Computed properties of CdInHg2 (Fm-3m)

CdInHg2 was modelled from NaSrHg2 (Fm-3m) by replacing Na by Cd, then replacing Sr by In.

PBEsol: plane-wave DFT (VASP), gave the structure
MACE-MPA-0: machine-learned potential, relaxed for itself

Computing times, on virtual CPUs of a shared server
Method | k-points | One run
PBEsol (VASP) | 9×9×9 | 39 s on 1 CPU
MACE-MPA-0 | n/a | under 1 s on 1 CPU
One run is the wall time to compute the 4-atom cell from scratch, at fixed geometry with those k-points, plus any analysis of its bands, orbitals and charges, which differs between methods.

The density of states is a broadened average over interpolated bands, and can be 20% or more from the value at the Fermi level itself. The Fermi velocity is from interpolated bands, which at times puts it 10 to 20% too low.

Property | PBEsol | MACE-MPA-0
Formation energy (eV/atom) | 0.004 | 0.010
Volume per atom (Å³) | 23.49 | 25.76
Bulk modulus (GPa) | n/a | 30
Density of states at E_F (states/eV per atom) | 0.37 | n/a
Shear modulus (GPa) | n/a | 1
Debye temperature from elasticity (K) | n/a | 37
Highest phonon at Γ (cm⁻¹) | 78 | 66
Mean Fermi velocity (10⁵ m/s) | 14.8 | n/a

It has no band gap in PBEsol. Local-orbital optB88-vdW in the program SIESTA disagrees on the Debye temperature from elasticity, giving 84 K.

At 0 K, PBEsol finds almost no stiffness against one strain, though local-orbital optB88-vdW in the program SIESTA finds no imaginary vibration at the zone centre.

The crystal is cubic (Fm-3m). Its primitive cell in fractional coordinates:
a, b, c = 5.103, 5.103, 5.103 Å; α, β, γ = 60°, 60°, 60°
Cd 0.5 0.5 0.5
In 0 0 0
Hg 0.25 0.25 0.25
Hg 0.75 0.75 0.75